Tetragonal W2MoPd from first principles

This crystal was derived from Ta2MoPd (P4/mmm) by replacing Ta by W.

r2SCAN: meta-GGA DFT (our DFT code), gave the structure
HSE06: hybrid DFT (our DFT code), relaxed for itself

Computing times, on virtual CPUs of a shared AMD EPYC server
Method | k-points | One run
r2SCAN (our DFT code) | 12×12×6 | 30 s on 1 CPU
MS2 (GPAW) | 12×12×6 | not given
HSE06 (our DFT code) | 10×10×5 | 38 s on 4 CPUs
One run is the wall time to compute the 4-atom cell from scratch, at fixed geometry with those k-points, plus any analysis of its bands, orbitals and charges, which differs between methods.

A machine-learned potential finds that this structure, once disturbed, distorts and gains at least 40 meV per atom. The plasma energy is the unscreened one, from the bands' slopes on the Fermi surface, which was sampled on a fine grid of its own, and not on the k-mesh. It is not the plasmon's energy, which is shifted by transitions between bands. Among metals that have been measured, Drude fits to optical data mostly come within 10% of such values for simple and noble metals. They are up to about 40% lower for transition metals and their compounds, and lower still for strongly correlated ones. The mean over directions is a root mean square. Spin-orbit coupling can matter with W: in tests on metals with 5d elements, it lowered the plasma energy by 5% typically and 17% at most. The product ρλ of resistivity and mean free path follows from the Fermi surface alone, which was sampled on a fine grid of its own, and not on the k-mesh. It assumes one mean free path λ for all electrons, and gives neither ρ nor λ by itself. The smaller it is, the less resistivity a thin film's or wire's surfaces add. As a guide to real films it is rough: among metals that have been measured, fits to resistivity against thickness match it for some, and are larger for most, at times tenfold. The mean over directions is a harmonic one. Spin-orbit coupling can matter with W: in tests on W and Pt, it raised ρλ by 10 to 25%. HSE06 tends to make a metal's bands too wide and its moments too large, so a GGA is often nearer to measurement.

The crystal is tetragonal, P4/mmm (No. 123), with a = 3.272 Å, c = 5.821 Å. Its sites are Mo 1c (1/2, 1/2, 0); Pd 1d (1/2, 1/2, 1/2); W 2g (0, 0, 0.245).

Property | r2SCAN | HSE06
Formation energy (eV/atom) | 0.282 | 0.288
Volume per atom (Å³) | 15.58 | 15.44
Drude plasma energy (mean over directions), in eV | 5.54 | n/a
Resistivity times mean free path, ρλ (mean over directions), in 10⁻¹⁶ Ω m² | 8.27 | n/a

It has no band gap in r2SCAN. It has none in HSE06 either. Local-orbital vdW-DF2 in the program SIESTA disagrees on the volume per atom, giving 16.90 Å³.

At 0 K, r2SCAN finds no imaginary vibration at the zone centre, though the machine-learned potential PET-MAD-S 1.6 finds it unstable, with imaginary vibration in a supercell of 16 atoms (down to 69i cm⁻¹). In r2SCAN it is unstable against its elements.